Relaxed structures: CuSbF6

The crystal structure of CuSbF6 was changed from P3m1 to P-31c or R-3. The composition was held, and the atoms and the lattice relaxed within each structure's symmetry.

CuSbF6 (P3m1), spin-polarized, relaxed in r2SCAN+D3(BJ) (VASP):
{"group": "P3m1", "cell": {"a": 5.715, "c": 14.347}, "sites": [["Cu", "1a", 0, 0, 0.6533], ["Cu", "1b", "1/3", "2/3", 0.5281], ["Cu", "1b", "1/3", "2/3", 0.9789], ["F", "3d", 0.1622, 0.3245, 0.0665], ["F", "3d", 0.1659, 0.3319, 0.5896], ["F", "3d", 0.3435, 0.1717, 0.7481], ["F", "3d", 0.3599, 0.18, 0.2785], ["F", "3d", 0.5057, 0.0114, 0.431], ["F", "3d", 0.509, 0.018, 0.9005], ["Sb", "1a", 0, 0, 0.1449], ["Sb", "1c", "2/3", "1/3", 0.3593], ["Sb", "1c", "2/3", "1/3", 0.8208]]}

CuSbF6 (P3m1), spin-polarized, relaxed in rev-vdW-DF2 (VASP):
{"group": "P3m1", "cell": {"a": 5.789, "c": 14.336}, "sites": [["Cu", "1a", 0, 0, 0.3467], ["Cu", "1b", "1/3", "2/3", 0.0187], ["Cu", "1b", "1/3", "2/3", 0.4703], ["F", "3d", 0.1643, 0.3286, 0.9305], ["F", "3d", 0.1649, 0.3298, 0.4116], ["F", "3d", 0.3425, 0.1713, 0.2513], ["F", "3d", 0.3598, 0.1799, 0.7266], ["F", "3d", 0.505, 0.01, 0.5717], ["F", "3d", 0.5079, 0.0158, 0.0961], ["Sb", "1a", 0, 0, 0.8524], ["Sb", "1c", "2/3", "1/3", 0.1772], ["Sb", "1c", "2/3", "1/3", 0.6436]]}

CuSbF6 (P-31c), relaxed in r2SCAN+D3(BJ) (VASP):
{"group": "P-31c", "cell": {"a": 5.04, "c": 9.737}, "sites": [["Cu", "2c", "1/3", "2/3", 0.25], ["F", "12i", 0.021, 0.3214, 0.1169], ["Sb", "2b", 0, 0, 0]]}

CuSbF6 (P-31c), relaxed in rev-vdW-DF2 (VASP):
{"group": "P-31c", "cell": {"a": 5.106, "c": 9.769}, "sites": [["Cu", "2c", "1/3", "2/3", 0.25], ["F", "12i", 0.0236, 0.3251, 0.119], ["Sb", "2b", 0, 0, 0]]}

CuSbF6 (R-3), spin-polarized, relaxed in r2SCAN+D3(BJ) (VASP):
{"group": "R-3", "cell": {"a": 5.116, "c": 14.353}, "sites": [["Cu", "3a", 0, 0, 0], ["F", "18f", 0.0137, 0.6414, 0.2456], ["Sb", "3b", 0, 0, 0.5]]}

CuSbF6 (R-3), spin-polarized, relaxed in rev-vdW-DF2 (VASP):
{"group": "R-3", "cell": {"a": 5.222, "c": 14.366}, "sites": [["Cu", "3a", 0, 0, 0], ["F", "18f", 0.0097, 0.6329, 0.247], ["Sb", "3b", 0, 0, 0.5]]}
